Relaxed structures: Y5Bi4Se

Films of Y5Bi4Se with (110) faces were cut to different thicknesses. Each has the bulk's composition, and bare surfaces. Indices refer to the conventional cell of the ordered crystal (I4/m). The in-plane lattice was held at the bulk's, and all atoms relaxed.

The (110) surface of Y5Bi4Se (I4/m), 6.9 Å film, relaxed in r2SCAN:
10
Lattice="6.2383 0 0 -3.1192 6.9451 0 0 0 18.4435" pbc="T T F"
Bi 0 5.594 6.321
Y 3.119 5.498 6.804
Bi 3.119 2.624 7.55
Y 0 2.963 8.035
Se 0 0 9.222
Y 3.119 0 9.222
Y 3.119 3.982 10.409
Bi 0 4.321 10.894
Y 0 1.447 11.64
Bi 3.119 1.351 12.123

The (110) surface of Y5Bi4Se (I4/m), 6.9 Å film, relaxed in PBEsol:
10
Lattice="6.1585 0 0 -3.0792 6.852 0 0 0 18.4435" pbc="T T F"
Bi 0 5.523 6.355
Y 3.079 5.441 6.831
Bi 3.079 2.567 7.517
Y 0 2.906 8.085
Se 0 0 9.222
Y 3.079 0 9.222
Y 3.079 3.946 10.358
Bi 0 4.285 10.926
Y 0 1.411 11.612
Bi 3.079 1.329 12.088

The (110) surface of Y5Bi4Se (I4/m), 13.7 Å film, relaxed in r2SCAN:
20
Lattice="6.2383 0 0 -3.1192 6.9451 0 0 0 25.2957" pbc="T T F"
Bi 0 5.562 6.231
Y 3.119 5.498 6.772
Bi 3.119 2.675 7.634
Y 0 2.919 7.953
Y 0 6.922 9.1
Se 0 0.049 9.171
Y 3.119 4.227 10.539
Bi 0 4.21 10.653
Y 0 1.311 11.881
Bi 3.119 1.408 11.901
Bi 3.119 5.537 13.395
Y 0 5.634 13.415
Bi 0 2.735 14.642
Y 3.119 2.718 14.757
Se 0 6.896 16.125
Y 0 0.023 16.195
Y 0 4.026 17.343
Bi 3.119 4.27 17.662
Y 3.119 1.447 18.524
Bi 0 1.383 19.064

The (110) surface of Y5Bi4Se (I4/m), 13.7 Å film, relaxed in PBEsol:
20
Lattice="6.1585 0 0 -3.0792 6.852 0 0 0 25.2957" pbc="T T F"
Bi 0 5.495 6.31
Y 3.079 5.444 6.849
Bi 3.079 2.622 7.666
Y 0 2.856 8.026
Se 0 0.055 9.224
Y 0 6.821 9.161
Y 3.079 4.194 10.538
Bi 0 4.147 10.699
Y 0 1.272 11.881
Bi 3.079 1.414 11.911
Bi 3.079 5.438 13.384
Y 0 5.58 13.415
Bi 0 2.705 14.597
Y 3.079 2.658 14.758
Y 0 0.031 16.135
Se 0 6.797 16.072
Y 0 3.996 17.269
Bi 3.079 4.23 17.63
Y 3.079 1.408 18.447
Bi 0 1.357 18.986

The (110) surface of Y5Bi4Se (I4/m), 20.6 Å film, relaxed in r2SCAN:
30
Lattice="6.2383 0 0 -3.1192 6.9451 0 0 0 32.1479" pbc="T T F"
Bi 0 5.56 6.182
Y 3.119 5.502 6.731
Bi 3.119 2.67 7.572
Y 0 2.918 7.91
Y 0 6.914 9.044
Se 0 0.054 9.137
Y 3.119 4.207 10.47
Bi 0 4.211 10.618
Bi 3.119 1.397 11.85
Y 0 1.333 11.875
Bi 3.119 5.517 13.31
Y 0 5.627 13.395
Y 3.119 2.7 14.721
Bi 0 2.765 14.675
Y 0 0 16.074
Se 3.119 0 16.074
Y 0 4.245 17.427
Bi 3.119 4.181 17.473
Y 3.119 1.318 18.753
Bi 0 1.428 18.838
Bi 0 5.548 20.298
Y 3.119 5.612 20.273
Bi 3.119 2.734 21.53
Y 0 2.738 21.678
Se 3.119 6.891 23.011
Y 3.119 0.031 23.103
Y 3.119 4.028 24.238
Bi 0 4.275 24.576
Y 0 1.443 25.417
Bi 3.119 1.385 25.966

The (110) surface of Y5Bi4Se (I4/m), 20.6 Å film, relaxed in PBEsol:
30
Lattice="6.1585 0 0 -3.0792 6.852 0 0 0 32.1479" pbc="T T F"
Bi 0 5.493 6.308
Y 3.079 5.45 6.859
Bi 3.079 2.619 7.654
Y 0 2.855 8.033
Se 0 0.062 9.244
Y 0 6.813 9.151
Y 3.079 4.174 10.521
Bi 0 4.149 10.713
Y 0 1.294 11.924
Bi 3.079 1.397 11.902
Bi 3.079 5.421 13.347
Y 0 5.572 13.447
Bi 0 2.73 14.681
Y 3.079 2.641 14.757
Y 0 0 16.074
Se 3.079 0 16.074
Y 0 4.211 17.391
Bi 3.079 4.122 17.467
Y 3.079 1.28 18.701
Bi 0 1.431 18.801
Bi 0 5.455 20.246
Y 3.079 5.558 20.224
Bi 3.079 2.703 21.435
Y 0 2.678 21.627
Se 3.079 6.79 22.904
Y 3.079 0.039 22.997
Y 3.079 3.997 24.114
Bi 0 4.233 24.494
Y 0 1.402 25.289
Bi 3.079 1.359 25.84
